Relaxed structures: Mg3Co4Si4

In Mg3Co4Si4, one Mg atom in 12 was replaced by Zn or Cd. All runs used one cell of 44 atoms, in which the atoms and the lattice relaxed.

Mg3Co4Si4 (I-43m), relaxed in PBEsol:
{"group": "I-43m", "cell": {"a": 6.835}, "sites": [["Co", "8c", 0.1309, 0.1309, 0.8691], ["Mg", "6b", 0, 0, 0.5], ["Si", "8c", 0.189, 0.189, 0.189]]}

Mg3Co4Si4 (I-43m), relaxed in r2SCAN+SOC:
{"group": "I-43m", "cell": {"a": 6.842}, "sites": [["Co", "8c", 0.1312, 0.1312, 0.8688], ["Mg", "6b", 0, 0, 0.5], ["Si", "8c", 0.1888, 0.1888, 0.1888]]}

Mg3Co4Si4 (I-43m), relaxed in HSE06:
{"group": "I-43m", "cell": {"a": 6.807}, "sites": [["Co", "8c", 0.1319, 0.1319, 0.8681], ["Mg", "6b", 0, 0, 0.5], ["Si", "8c", 0.1879, 0.1879, 0.1879]]}

Zn substituting for Mg in Mg3Co4Si4 (I-43m), 1 in 12, relaxed in r2SCAN:
{"group": "I-4m2", "cell": {"a": 9.737, "c": 13.461}, "sites": [["Co", "8i", 0, 0.1292, 0.176], ["Co", "8i", 0, 0.1305, 0.6891], ["Co", "8i", 0, 0.3665, 0.4324], ["Co", "8i", 0, 0.3737, 0.9338], ["Mg", "2b", 0, 0, 0.5], ["Mg", "2c", 0, 0.5, 0.25], ["Mg", "2d", 0, 0.5, 0.75], ["Mg", "8g", 0.2392, 0.2392, 0], ["Mg", "8h", 0.2451, 0.2549, 0.75], ["Si", "8i", 0, 0.188, 0.8516], ["Si", "8i", 0, 0.1882, 0.3391], ["Si", "8i", 0, 0.3073, 0.5945], ["Si", "8i", 0, 0.3163, 0.0951], ["Zn", "2a", 0, 0, 0]]}

Zn substituting for Mg in Mg3Co4Si4 (I-43m), 1 in 12, relaxed in PBEsol:
{"group": "I-4m2", "cell": {"a": 9.727, "c": 13.436}, "sites": [["Co", "8i", 0, 0.1289, 0.1762], ["Co", "8i", 0, 0.1301, 0.6892], ["Co", "8i", 0, 0.3669, 0.4326], ["Co", "8i", 0, 0.374, 0.9337], ["Mg", "2b", 0, 0, 0.5], ["Mg", "2c", 0, 0.5, 0.25], ["Mg", "2d", 0, 0.5, 0.75], ["Mg", "8g", 0.2404, 0.2404, 0], ["Mg", "8h", 0.2447, 0.2552, 0.75], ["Si", "8i", 0, 0.1877, 0.8521], ["Si", "8i", 0, 0.1886, 0.3392], ["Si", "8i", 0, 0.3071, 0.5947], ["Si", "8i", 0, 0.3158, 0.095], ["Zn", "2a", 0, 0, 0]]}

Zn substituting for Mg in Mg3Co4Si4 (I-43m), 1 in 12, relaxed in r2SCAN+SOC:
{"group": "I-4m2", "cell": {"a": 9.737, "c": 13.462}, "sites": [["Co", "8i", 0, 0.1292, 0.176], ["Co", "8i", 0, 0.1306, 0.6891], ["Co", "8i", 0, 0.3664, 0.4324], ["Co", "8i", 0, 0.3737, 0.9338], ["Mg", "2b", 0, 0, 0.5], ["Mg", "2c", 0, 0.5, 0.25], ["Mg", "2d", 0, 0.5, 0.75], ["Mg", "8g", 0.2391, 0.2391, 0], ["Mg", "8h", 0.2452, 0.2548, 0.75], ["Si", "8i", 0, 0.188, 0.8517], ["Si", "8i", 0, 0.1881, 0.339], ["Si", "8i", 0, 0.3073, 0.5945], ["Si", "8i", 0, 0.3164, 0.0952], ["Zn", "2a", 0, 0, 0]]}

Zn substituting for Mg in Mg3Co4Si4 (I-43m), 1 in 12, relaxed in HSE06:
{"group": "I-4m2", "cell": {"a": 9.677, "c": 13.428}, "sites": [["Co", "8i", 0, 0.1299, 0.1756], ["Co", "8i", 0, 0.1317, 0.6893], ["Co", "8i", 0, 0.3654, 0.4321], ["Co", "8i", 0, 0.3731, 0.934], ["Mg", "2b", 0, 0, 0.5], ["Mg", "2c", 0, 0.5, 0.25], ["Mg", "2d", 0, 0.5, 0.75], ["Mg", "8g", 0.24, 0.24, 0], ["Mg", "8h", 0.2456, 0.2544, 0.75], ["Si", "8i", 0, 0.1869, 0.3384], ["Si", "8i", 0, 0.1876, 0.851], ["Si", "8i", 0, 0.3077, 0.5938], ["Si", "8i", 0, 0.3175, 0.0949], ["Zn", "2a", 0, 0, 0]]}

Cd substituting for Mg in Mg3Co4Si4 (I-43m), 1 in 12, relaxed in r2SCAN:
{"group": "I-4m2", "cell": {"a": 9.71, "c": 13.626}, "sites": [["Cd", "2a", 0, 0, 0], ["Co", "8i", 0, 0.1305, 0.1828], ["Co", "8i", 0, 0.1313, 0.685], ["Co", "8i", 0, 0.3682, 0.4331], ["Co", "8i", 0, 0.3706, 0.9348], ["Mg", "2b", 0, 0, 0.5], ["Mg", "2c", 0, 0.5, 0.25], ["Mg", "2d", 0, 0.5, 0.75], ["Mg", "8g", 0.2469, 0.2469, 0], ["Mg", "8h", 0.2491, 0.2509, 0.25], ["Si", "8i", 0, 0.1878, 0.3434], ["Si", "8i", 0, 0.191, 0.8446], ["Si", "8i", 0, 0.3104, 0.5939], ["Si", "8i", 0, 0.3135, 0.0957]]}

Cd substituting for Mg in Mg3Co4Si4 (I-43m), 1 in 12, relaxed in PBEsol:
{"group": "I-4m2", "cell": {"a": 9.7, "c": 13.598}, "sites": [["Cd", "2a", 0, 0, 0], ["Co", "8i", 0, 0.1302, 0.1825], ["Co", "8i", 0, 0.1309, 0.6855], ["Co", "8i", 0, 0.3684, 0.4334], ["Co", "8i", 0, 0.3711, 0.9348], ["Mg", "2b", 0, 0, 0.5], ["Mg", "2c", 0, 0.5, 0.25], ["Mg", "2d", 0, 0.5, 0.75], ["Mg", "8g", 0.2464, 0.2464, 0], ["Mg", "8h", 0.2499, 0.2501, 0.25], ["Si", "8i", 0, 0.1882, 0.3432], ["Si", "8i", 0, 0.1907, 0.8455], ["Si", "8i", 0, 0.3098, 0.5942], ["Si", "8i", 0, 0.3134, 0.0957]]}

Cd substituting for Mg in Mg3Co4Si4 (I-43m), 1 in 12, relaxed in r2SCAN+SOC:
{"group": "I-4m2", "cell": {"a": 9.71, "c": 13.626}, "sites": [["Cd", "2a", 0, 0, 0], ["Co", "8i", 0, 0.1305, 0.1828], ["Co", "8i", 0, 0.1314, 0.6851], ["Co", "8i", 0, 0.3682, 0.4331], ["Co", "8i", 0, 0.3706, 0.9349], ["Mg", "2b", 0, 0, 0.5], ["Mg", "2c", 0, 0.5, 0.25], ["Mg", "2d", 0, 0.5, 0.75], ["Mg", "8g", 0.2468, 0.2468, 0], ["Mg", "8h", 0.249, 0.251, 0.25], ["Si", "8i", 0, 0.1877, 0.3434], ["Si", "8i", 0, 0.191, 0.8446], ["Si", "8i", 0, 0.3103, 0.5939], ["Si", "8i", 0, 0.3136, 0.0958]]}

Cd substituting for Mg in Mg3Co4Si4 (I-43m), 1 in 12, relaxed in HSE06:
{"group": "I-4m2", "cell": {"a": 9.654, "c": 13.576}, "sites": [["Cd", "2a", 0, 0, 0], ["Co", "8i", 0, 0.1309, 0.1826], ["Co", "8i", 0, 0.1326, 0.6849], ["Co", "8i", 0, 0.3674, 0.4324], ["Co", "8i", 0, 0.3697, 0.9352], ["Mg", "2b", 0, 0, 0.5], ["Mg", "2c", 0, 0.5, 0.25], ["Mg", "2d", 0, 0.5, 0.75], ["Mg", "8g", 0.2469, 0.2469, 0], ["Mg", "8h", 0.2485, 0.2515, 0.25], ["Si", "8i", 0, 0.1863, 0.3429], ["Si", "8i", 0, 0.1907, 0.844], ["Si", "8i", 0, 0.3113, 0.5931], ["Si", "8i", 0, 0.3145, 0.0957]]}
